Relaxed structures: W2Se3Te

In W2Se3Te, one W atom in 8 (next to 6 Se) was replaced by Ta or Bi. All runs used one cell of 24 atoms, in which the atoms and the lattice relaxed.

Ta substituting for W (next to 6 Se) in W2Se3Te (P3m1), 1 in 8, relaxed in PBE+D3(BJ) (GPAW):
{"group": "P3m1", "cell": {"a": 6.705, "c": 12.883}, "sites": [["Se", "1a", 0, 0, 0.1122], ["Se", "1b", "1/3", "2/3", 0.6265], ["Se", "1b", "1/3", "2/3", 0.8815], ["Se", "3d", 0.3371, 0.1686, 0.8833], ["Se", "3d", 0.3373, 0.1686, 0.6245], ["Se", "3d", 0.5001, 0.0003, 0.1121], ["Ta", "1a", 0, 0, 0.7543], ["Te", "1a", 0, 0, 0.3866], ["Te", "3d", 0.0002, 0.5001, 0.3865], ["W", "1b", "1/3", "2/3", 0.2391], ["W", "3d", 0.3334, 0.1667, 0.2393], ["W", "3d", 0.5006, 0.0012, 0.7543]]}

Bi substituting for W (next to 6 Se) in W2Se3Te (P3m1), 1 in 8, relaxed in PBE+D3(BJ) (GPAW):
{"group": "P3m1", "cell": {"a": 6.876, "c": 12.809}, "sites": [["Bi", "1a", 0, 0, 0.7552], ["Se", "1a", 0, 0, 0.114], ["Se", "1b", "1/3", "2/3", 0.6308], ["Se", "1b", "1/3", "2/3", 0.8763], ["Se", "3d", 0.3617, 0.1808, 0.6187], ["Se", "3d", 0.3641, 0.182, 0.8889], ["Se", "3d", 0.5, 0, 0.1141], ["Te", "1a", 0, 0, 0.385], ["Te", "3d", 0.0005, 0.5003, 0.3847], ["W", "1b", "1/3", "2/3", 0.2395], ["W", "3d", 0.3335, 0.1667, 0.2397], ["W", "3d", 0.5065, 0.0129, 0.7535]]}
